Relaxed structures: LaAuSn

Films of LaAuSn with (110) faces were cut to different thicknesses. Each has the bulk's composition, and bare surfaces. The in-plane lattice was held at the bulk's, and all atoms relaxed.

LaAuSn (F-43m), relaxed in r2SCAN:
{"group": "F-43m", "cell": {"a": 6.968}, "sites": [["Au", "4c", 0.25, 0.25, 0.25], ["La", "4a", 0, 0, 0], ["Sn", "4b", 0, 0, 0.5]]}

LaAuSn (F-43m), relaxed in PBEsol:
{"group": "F-43m", "cell": {"a": 6.889}, "sites": [["Au", "4c", 0.25, 0.25, 0.25], ["La", "4a", 0, 0, 0], ["Sn", "4b", 0, 0, 0.5]]}

LaAuSn (F-43m), relaxed in r2SCAN+D3(BJ):
{"group": "F-43m", "cell": {"a": 6.931}, "sites": [["Au", "4c", 0.25, 0.25, 0.25], ["La", "4a", 0, 0, 0], ["Sn", "4b", 0, 0, 0.5]]}

The (110) surface of LaAuSn (F-43m), 4.9 Å film, relaxed in r2SCAN:
6
Lattice="6.9681 0 0 0 4.9272 0 0 0 15.4346" pbc="T T F"
La 3.448 2.464 6.524
Sn 6.939 2.464 6.546
Au 5.291 0 6.615
Au 1.807 2.464 8.819
Sn 3.455 0 8.889
La 6.932 0 8.91

The (110) surface of LaAuSn (F-43m), 4.9 Å film, relaxed in PBEsol:
6
Lattice="6.8887 0 0 0 4.871 0 0 0 15.4346" pbc="T T F"
La 3.413 2.436 6.518
Au 5.236 0 6.625
Sn 6.851 2.436 6.584
Au 1.791 2.436 8.81
Sn 3.407 0 8.851
La 6.857 0 8.916

The (110) surface of LaAuSn (F-43m), 4.9 Å film, relaxed in r2SCAN+D3(BJ):
6
Lattice="6.9308 0 0 0 4.9008 0 0 0 15.4346" pbc="T T F"
La 3.415 2.45 6.512
Sn 6.904 2.45 6.537
Au 5.275 0 6.605
Au 1.81 2.45 8.829
Sn 3.439 0 8.898
La 6.88 0 8.923

The (110) surface of LaAuSn (F-43m), 7.3 Å film, relaxed in r2SCAN:
9
Lattice="6.9681 0 0 0 4.9272 0 0 0 17.8692" pbc="T T F"
Au 5.796 0 6.086
Sn 0.055 2.464 6.257
La 3.472 2.464 6.661
Sn 3.083 0 8.935
La 6.516 0 8.935
Au 1.371 2.464 8.935
La 3.472 2.464 11.209
Sn 0.055 2.464 11.612
Au 5.796 0 11.783

The (110) surface of LaAuSn (F-43m), 7.3 Å film, relaxed in PBEsol:
9
Lattice="6.8887 0 0 0 4.871 0 0 0 17.8692" pbc="T T F"
Au 5.596 0 6.196
Sn 0.043 2.436 6.347
La 3.462 2.436 6.647
Sn 3.12 0 8.935
La 6.511 0 8.935
Au 1.444 2.436 8.935
La 3.462 2.436 11.223
Sn 0.043 2.436 11.522
Au 5.596 0 11.673

The (110) surface of LaAuSn (F-43m), 7.3 Å film, relaxed in r2SCAN+D3(BJ):
9
Lattice="6.9308 0 0 0 4.9008 0 0 0 17.8692" pbc="T T F"
Au 5.756 0 6.09
Sn 0.06 2.45 6.262
La 3.457 2.45 6.654
Sn 3.066 0 8.935
La 6.472 0 8.935
Au 1.37 2.45 8.935
La 3.457 2.45 11.215
Sn 0.06 2.45 11.607
Au 5.756 0 11.779

The (110) surface of LaAuSn (F-43m), 9.7 Å film, relaxed in r2SCAN:
12
Lattice="6.9681 0 0 0 4.9272 0 0 0 20.3039" pbc="T T F"
Sn 6.941 2.464 6.394
La 3.425 2.464 6.481
Au 5.32 0 6.61
La 0.004 0 8.942
Sn 3.463 0 8.857
Au 1.751 2.464 8.889
Au 5.235 0 11.415
La 3.488 2.464 11.362
Sn 6.947 2.464 11.447
Au 1.836 2.464 13.694
La 6.909 0 13.823
Sn 3.457 0 13.91

The (110) surface of LaAuSn (F-43m), 9.7 Å film, relaxed in PBEsol:
12
Lattice="6.8887 0 0 0 4.871 0 0 0 20.3039" pbc="T T F"
La 3.385 2.436 6.498
Sn 6.83 2.436 6.495
Au 5.224 0 6.66
Sn 3.444 0 8.891
Au 1.757 2.436 8.907
La 0.025 0 8.957
La 3.47 2.436 11.347
Au 5.201 0 11.397
Sn 0 2.436 11.413
Au 1.78 2.436 13.644
Sn 3.386 0 13.809
La 6.829 0 13.806

The (110) surface of LaAuSn (F-43m), 9.7 Å film, relaxed in r2SCAN+D3(BJ):
12
Lattice="6.9308 0 0 0 4.9008 0 0 0 20.3039" pbc="T T F"
Sn 6.904 2.45 6.397
La 3.4 2.45 6.472
Au 5.29 0 6.612
La 0.002 0 8.943
Sn 3.447 0 8.864
Au 1.75 2.45 8.892
Au 5.215 0 11.412
La 3.467 2.45 11.361
Sn 6.912 2.45 11.44
Au 1.824 2.45 13.692
La 6.866 0 13.832
Sn 3.439 0 13.906

The (110) surface of LaAuSn (F-43m), 12.2 Å film, relaxed in r2SCAN:
15
Lattice="6.9681 0 0 0 4.9272 0 0 0 22.7385" pbc="T T F"
La 3.438 2.464 6.437
Sn 6.934 2.464 6.363
Au 5.311 0 6.599
La 0 0 8.932
Sn 3.447 0 8.867
Au 1.771 2.464 8.87
Au 5.2 0 11.369
Sn 0.024 2.464 11.369
La 3.492 2.464 11.369
La 0 0 13.806
Sn 3.447 0 13.871
Au 1.771 2.464 13.869
Au 5.311 0 16.14
La 3.438 2.464 16.302
Sn 6.934 2.464 16.376

The (110) surface of LaAuSn (F-43m), 12.2 Å film, relaxed in PBEsol:
15
Lattice="6.8887 0 0 0 4.871 0 0 0 22.7385" pbc="T T F"
La 3.397 2.436 6.464
Sn 6.793 2.436 6.502
Au 5.211 0 6.645
Sn 3.438 0 8.899
Au 1.769 2.436 8.899
La 0.021 0 8.964
Au 5.164 0 11.369
Sn 0.048 2.436 11.369
La 3.471 2.436 11.369
La 0.021 0 13.775
Sn 3.438 0 13.839
Au 1.769 2.436 13.84
Au 5.211 0 16.094
Sn 6.793 2.436 16.237
La 3.397 2.436 16.274

The (110) surface of LaAuSn (F-43m), 12.2 Å film, relaxed in r2SCAN+D3(BJ):
15
Lattice="6.9308 0 0 0 4.9008 0 0 0 22.7385" pbc="T T F"
La 3.411 2.45 6.436
Sn 6.899 2.45 6.373
Au 5.281 0 6.607
Sn 3.43 0 8.877
La 6.929 0 8.939
Au 1.766 2.45 8.879
Au 5.177 0 11.369
Sn 0.028 2.45 11.369
La 3.473 2.45 11.369
La 6.929 0 13.8
Sn 3.43 0 13.862
Au 1.766 2.45 13.86
Au 5.281 0 16.131
La 3.411 2.45 16.303
Sn 6.899 2.45 16.365
